Computed properties of SrTi2HfO6 (P4/mmm)

SrTi2HfO6 was derived from PbTi2SnO6 (P4/mmm; itself made from PbTiO3 by substitution) by replacing Pb by Sr, then replacing Sn by Hf.

We optimised the atoms and lattice with plane-wave PBEsol, keeping the symmetry. For comparison we relaxed it with the machine-learned potential MACE-MPA-0.

Computing times, on virtual CPUs of a shared Intel Xeon (Granite Rapids) server
Method | k-points | One run
PBEsol | 8×8×4 | 19 s on 1 CPU
r2SCAN | 8×8×4 | 42 s on 1 CPU
HSE06 | 4×4×2 | 3.2 min on 1 CPU
MACE-MPA-0 | n/a | under 1 s on 1 CPU
One run is the wall time to compute the 10-atom cell from scratch, at fixed geometry with those k-points, plus any analysis of its bands, orbitals and charges, which differs between methods.

A machine-learned potential finds that this structure, once disturbed, distorts and gains at least 266 meV per atom. The density of states is a broadened average over interpolated bands, and can be 20% or more from the value at the Fermi level itself.

The crystal is tetragonal, P4/mmm (No. 123), with a = 3.855 Å, c = 7.623 Å. Its sites are O 4i (0, 1/2, 0.218), 1c (1/2, 1/2, 0), 1d (1/2, 1/2, 1/2); Ti 2h (1/2, 1/2, 0.243); Hf 1a (0, 0, 0); Sr 1b (0, 0, 1/2).

Property | PBEsol | MACE-MPA-0
Formation energy (eV/atom) | −2.808 | −2.876
Volume per atom (Å³) | 11.33 | 11.79
Bulk modulus (GPa) | 196 | n/a
Density of states at E_F (states/eV per atom) | 0.45 | n/a
Shear modulus (GPa) | 66 | n/a
Highest phonon at Γ (cm⁻¹) | 847 | 775

It has no band gap in PBEsol, and the states at the Fermi level are mainly Ti d and Hf d.

At 0 K, PBEsol finds it unstable, with imaginary vibration at the zone centre (down to 140i cm⁻¹).